Relaxed structures: EuIn2

In EuIn2, a fraction x of the In atoms was replaced by Zn. Every composition used one cell of 6 atoms with 4 of these sites, and the atoms and the lattice relaxed.

EuIn2 (Imma), spin-polarized, relaxed in HSE06:
{"group": "Imma", "cell": {"a": 5.052, "b": 8.06, "c": 8.594}, "sites": [["Eu", "4e", 0, 0.25, 0.9603], ["In", "8h", 0, 0.0577, 0.3384]]}

Eu2ZnIn3 (Cm), spin-polarized, relaxed in r2SCAN:
{"group": "Cm", "cell": {"a": 11.412, "b": 4.899, "c": 7.837, "beta": 133.26}, "sites": [["Eu", "2a", 0.0355, 0, 0.7819], ["Eu", "2a", 0.4592, 0.5, 0.2072], ["In", "2a", 0.161, 0.5, 0.5975], ["In", "2a", 0.3251, 0, 0.3766], ["In", "2a", 0.3509, 0, 0.8077], ["Zn", "2a", 0.1684, 0.5, 0.229]]}

Eu2ZnIn3 (Cm), spin-polarized, relaxed in HSE06:
{"group": "Cm", "cell": {"a": 11.58, "b": 4.955, "c": 7.982, "beta": 133.53}, "sites": [["Eu", "2a", 0.0389, 0, 0.7866], ["Eu", "2a", 0.4569, 0.5, 0.2051], ["In", "2a", 0.1608, 0.5, 0.5957], ["In", "2a", 0.3264, 0, 0.3822], ["In", "2a", 0.3486, 0, 0.8003], ["Zn", "2a", 0.1683, 0.5, 0.2301]]}

EuZnIn (Imm2), spin-polarized, relaxed in PBEsol:
{"group": "Imm2", "cell": {"a": 4.742, "b": 7.497, "c": 8.037}, "sites": [["Eu", "2a", 0, 0, 0.9648], ["Eu", "2b", 0, 0.5, 0.0323], ["In", "4d", 0, 0.207, 0.3358], ["Zn", "4d", 0, 0.304, 0.6656]]}

EuZnIn (Imm2), spin-polarized, relaxed in r2SCAN:
{"group": "Imm2", "cell": {"a": 4.785, "b": 7.707, "c": 8.156}, "sites": [["Eu", "2a", 0, 0, 0.9658], ["Eu", "2b", 0, 0.5, 0.0343], ["In", "4d", 0, 0.2028, 0.3348], ["Zn", "4d", 0, 0.2944, 0.6651]]}

EuZnIn (Imm2), spin-polarized, relaxed in HSE06:
{"group": "Imm2", "cell": {"a": 4.858, "b": 7.839, "c": 8.329}, "sites": [["Eu", "2a", 0, 0, 0.9684], ["Eu", "2b", 0, 0.5, 0.0348], ["In", "4d", 0, 0.2003, 0.3336], ["Zn", "4d", 0, 0.2835, 0.6648]]}

Eu2Zn3In (Cm), spin-polarized, relaxed in r2SCAN:
{"group": "Cm", "cell": {"a": 10.851, "b": 4.681, "c": 7.659, "beta": 133.69}, "sites": [["Eu", "2a", 0.0461, 0, 0.8011], ["Eu", "2a", 0.4541, 0.5, 0.2033], ["In", "2a", 0.3376, 0, 0.3978], ["Zn", "2a", 0.1527, 0.5, 0.2041], ["Zn", "2a", 0.175, 0.5, 0.6155], ["Zn", "2a", 0.3345, 0, 0.7782]]}

Eu2Zn3In (Cm), spin-polarized, relaxed in HSE06:
{"group": "Cm", "cell": {"a": 11.107, "b": 4.787, "c": 7.822, "beta": 133.55}, "sites": [["Eu", "2a", 0.0465, 0, 0.8012], ["Eu", "2a", 0.4535, 0.5, 0.2027], ["In", "2a", 0.3366, 0, 0.3982], ["Zn", "2a", 0.156, 0.5, 0.2084], ["Zn", "2a", 0.172, 0.5, 0.6139], ["Zn", "2a", 0.3354, 0, 0.7756]]}

EuZn2 (Imma), spin-polarized, relaxed in PBEsol:
{"group": "Imma", "cell": {"a": 4.552, "b": 7.316, "c": 7.406}, "sites": [["Eu", "4e", 0, 0.25, 0.9484], ["Zn", "8h", 0, 0.0638, 0.3361]]}

EuZn2 (Imma), spin-polarized, relaxed in r2SCAN:
{"group": "Imma", "cell": {"a": 4.63, "b": 7.498, "c": 7.456}, "sites": [["Eu", "4e", 0, 0.25, 0.9473], ["Zn", "8h", 0, 0.0661, 0.3367]]}

EuZn2 (Imma), spin-polarized, relaxed in HSE06:
{"group": "Imma", "cell": {"a": 4.773, "b": 7.722, "c": 7.637}, "sites": [["Eu", "4e", 0, 0.25, 0.9461], ["Zn", "8h", 0, 0.0684, 0.3365]]}
